Crystal record: Hg2Ge2SeS (Pmm2)

Hg2Ge2SeS was derived from HgGeS (P21/m) by making a 1 + 1 superlattice of S and Se (100) planes (on the ordered crystal's own axes).

Structure relaxed by PBEsol in the program GPAW. Relaxed separately: the machine-learned potential PET-OMAD-S+D3(BJ), r2SCAN (VASP) and optPBE-vdW (VASP).

Computing times, on virtual CPUs of a shared Intel Xeon server
Method | k-points | One run
PBEsol (GPAW) | 7×5×4 | 2.3 min on 2 CPUs
optPBE-vdW (VASP) | 7×5×4 | not given
r2SCAN (VASP) | 7×5×4 | not given
HSE06 (VASP) | 4×3×2 | not given
PET-OMAD-S+D3(BJ) | n/a | under 1 s on 1 CPU
One run is the wall time to compute the 6-atom cell from scratch, at fixed geometry with those k-points, plus any analysis of its bands, orbitals and charges, which differs between methods.

Spin-orbit coupling is left out of the properties listed below, though the crystal holds Hg. The formation energy's elemental references include the S8 molecule. optPBE-vdW is a nonlocal van der Waals functional whose exchange was fitted to molecular dimers. optPBE-vdW typically makes a semiconductor's gap 1.0 eV too narrow.

Property | Method and value
Band gap (eV) | PBEsol gives 0.00, r2SCAN gives 0.19, optPBE-vdW gives 0.50
Formation energy (eV/atom) | PBEsol gives −0.126, PET-OMAD-S+D3(BJ) gives −0.160, r2SCAN gives −0.100, optPBE-vdW gives −0.182
Volume per atom (Å³) | PBEsol gives 23.51, PET-OMAD-S+D3(BJ) gives 21.56, r2SCAN gives 26.39, optPBE-vdW gives 28.23

It has no band gap in PBEsol. The hybrid B1WC in the program VASP has no result, as it ends with partly filled bands, in which exact exchange at long range can trap a run.

At 0 K, PET-OMAD-S+D3(BJ) finds it unstable, with imaginary vibration at the zone centre (down to 94i cm⁻¹).

data_Hg2Ge2SeS
_symmetry_space_group_name_H-M 'Pmm2'
_symmetry_Int_Tables_number 25
_cell_length_a 3.605
_cell_length_b 5.415
_cell_length_c 7.225
_cell_angle_alpha 90
_cell_angle_beta 90
_cell_angle_gamma 90
loop_
_atom_site_label
_atom_site_fract_x
_atom_site_fract_y
_atom_site_fract_z
Se1 0 0.5 0.1229
S1 0.5 0 0.8869
Ge1 0 0 0.1165
Ge2 0.5 0.5 0.8709
Hg1 0 0.5 0.5428
Hg2 0.5 0 0.4599